Relaxed structures: Pb4Sn2Se5Te

Shear strain was applied to Pb4Sn2Se5Te between [1-100] and [11-20]. The strain is the decrease of the right angle between them, in hundredths of a radian. Only the atoms relaxed in the strained cells.

Pb4Sn2Se5Te (P3m1), relaxed in LDA (SIESTA):
{"group": "P3m1", "cell": {"a": 4.305, "c": 21.122}, "sites": [["Pb", "1a", 0, 0, 0.8263], ["Pb", "1b", "1/3", "2/3", 0.5021], ["Pb", "1b", "1/3", "2/3", 0.9918], ["Pb", "1c", "2/3", "1/3", 0.1784], ["Se", "1a", 0, 0, 0.5845], ["Se", "1b", "1/3", "2/3", 0.2605], ["Se", "1b", "1/3", "2/3", 0.7418], ["Se", "1c", "2/3", "1/3", 0.4175], ["Se", "1c", "2/3", "1/3", 0.9084], ["Sn", "1a", 0, 0, 0.34], ["Sn", "1c", "2/3", "1/3", 0.6642], ["Te", "1a", 0, 0, 0.0844]]}

Pb4Sn2Se5Te (P3m1), +1.2% shear strain between [1-100] and [11-20], relaxed in PBEsol (our DFT code):
12
Lattice="3.7492 2.1795 0 -3.7233 2.1347 0 0 0 21.186" pbc="T T T"
Te 1.258 2.162 1.789
Pb -1.232 2.147 3.8
Se 0.025 4.309 5.531
Sn 1.259 2.166 7.216
Se -1.233 2.146 8.84
Pb 0.001 0.003 10.645
Se 1.258 2.162 12.381
Sn -1.231 2.155 14.072
Se 0.025 4.314 15.697
Pb 1.259 2.17 17.499
Se -1.233 2.149 19.23
Pb 0 0.005 21.009

Pb4Sn2Se5Te (P3m1), +1.2% shear strain between [1-100] and [11-20], relaxed in LDA (SIESTA):
12
Lattice="3.7411 2.1748 0 -3.7153 2.1301 0 0 0 21.1335" pbc="T T T"
Te 1.255 2.158 1.784
Pb -1.23 2.143 3.77
Se 0.025 4.3 5.504
Sn 1.256 2.16 7.187
Se -1.231 2.142 8.823
Pb 0.001 0.002 10.613
Se 1.255 2.158 12.352
Sn -1.229 2.149 14.038
Se 3.741 2.174 15.677
Pb 1.257 2.165 17.463
Se -1.23 2.145 19.197
Pb 0 0.004 20.961

Pb4Sn2Se5Te (P3m1), +2.4% shear strain between [1-100] and [11-20], relaxed in PBEsol (our DFT code):
12
Lattice="3.7621 2.202 0 -3.7104 2.1123 0 0 0 21.186" pbc="T T T"
Te 1.269 2.165 1.788
Pb -1.219 2.137 3.801
Se 0.048 4.3 5.53
Sn 1.275 2.176 7.217
Se -1.223 2.133 8.839
Pb 0.003 0.007 10.646
Se 1.268 2.164 12.38
Sn -1.214 2.156 14.073
Se 0.049 4.312 15.696
Pb 1.274 2.185 17.5
Se -1.222 2.14 19.229
Pb 0.001 0.011 21.01

Pb4Sn2Se5Te (P3m1), +2.4% shear strain between [1-100] and [11-20], relaxed in LDA (SIESTA):
12
Lattice="3.754 2.1972 0 -3.7024 2.1077 0 0 0 21.1335" pbc="T T T"
Te 1.266 2.161 1.783
Pb -1.215 2.135 3.772
Se 0.048 4.294 5.504
Sn 1.273 2.172 7.189
Se -1.22 2.129 8.822
Pb 0.004 0.007 10.614
Se 1.265 2.16 12.35
Sn -1.211 2.149 14.039
Se 0.048 4.301 15.674
Pb 1.271 2.178 17.464
Se -1.22 2.135 19.195
Pb 0.002 0.01 20.963

Pb4Sn2Se5Te (P3m1), +3.6% shear strain between [1-100] and [11-20], relaxed in PBEsol (our DFT code):
12
Lattice="3.7751 2.2244 0 -3.6974 2.0899 0 0 0 21.186" pbc="T T T"
Te 1.277 2.165 1.786
Pb -1.205 2.126 3.802
Se 0.068 4.287 5.528
Sn 1.295 2.188 7.219
Se -1.215 2.116 8.837
Pb 0.009 0.015 10.648
Se 1.276 2.164 12.378
Sn -1.192 2.162 14.075
Se 0.071 4.308 15.694
Pb 1.292 2.204 17.503
Se -1.214 2.129 19.227
Pb 0.004 0.021 21.013

Pb4Sn2Se5Te (P3m1), +3.6% shear strain between [1-100] and [11-20], relaxed in LDA (SIESTA):
12
Lattice="3.7669 2.2196 0 -3.6894 2.0854 0 0 0 21.1335" pbc="T T T"
Te 1.276 2.165 1.782
Pb -1.202 2.125 3.773
Se 0.07 4.287 5.502
Sn 1.289 2.181 7.19
Se -1.211 2.116 8.82
Pb 0.008 0.011 10.616
Se 1.275 2.164 12.349
Sn -1.193 2.15 14.041
Se 0.072 4.3 15.673
Pb 1.288 2.191 17.465
Se -1.21 2.126 19.193
Pb 0.003 0.014 20.964
